Crystal record: Hf2PSeS (P1)

This crystal was modelled from Hf2PSe2 (R-3m) by replacing 50% of the Se by S in an ordered pattern.

VASP relaxed the cell in r2SCAN+D3(BJ), with PBE PAW potentials (P, S, Se, Hf_pv), a 450 eV cutoff, Gaussian smearing of 0.1 eV. A copy was also relaxed with rev-vdW-DF2 (VASP).

Computing times, on virtual CPUs of a shared Intel Xeon server
Method | k-points | One run
r2SCAN+D3(BJ) (VASP) | 6×6×3 | not given
r2SCAN+D3(BJ) (GPAW) | 6×6×3 | 12 min on 8 CPUs
rev-vdW-DF2 (VASP) | 6×6×3 | not given
OFR2 (VASP) | 6×6×3 | not given
One run is the wall time to compute the 15-atom cell from scratch, at fixed geometry with those k-points, plus any analysis of its bands, orbitals and charges, which differs between methods.

The formation energy's elemental references include orthorhombic P and the S8 molecule. The density of states is a broadened average over interpolated bands, and can be 20% or more from the value at the Fermi level itself. The k-mesh alone can make changes of about 3% in the density of states, so its trend here is hardly resolved.

The crystal is triclinic (P1). Its primitive cell in fractional coordinates:
a, b, c = 6.333, 6.334, 9.311 Å; α, β, γ = 96.13°, 96.69°, 120.01°
P 0.0009 0.9996 0.9989
P 0.3341 0.6663 0.9989
P 0.6638 0.333 0.9989
S 0.1072 0.4382 0.3231
S 0.5584 0.8947 0.6746
S 0.8918 0.5609 0.6746
Se 0.4478 0.1104 0.3415
Se 0.7802 0.7771 0.3415
Se 0.2185 0.2226 0.6565
Hf 0.6141 0.6155 0.8309
Hf 0.94 0.2787 0.8314
Hf 0.277 0.9415 0.8307
Hf 0.7256 0.0572 0.1659
Hf 0.0554 0.7171 0.1661
Hf 0.3851 0.3872 0.1666

Method | Formation energy (eV/atom) | Volume per atom (Å³) | Density of states within 0.4 eV of E_F (states/eV per atom)
r2SCAN+D3(BJ) | −1.602 | 21.02 | 0.27
rev-vdW-DF2 | −1.446 | 21.01 | 0.29

It has no band gap in r2SCAN+D3(BJ), and the states at the Fermi level are mainly Hf d.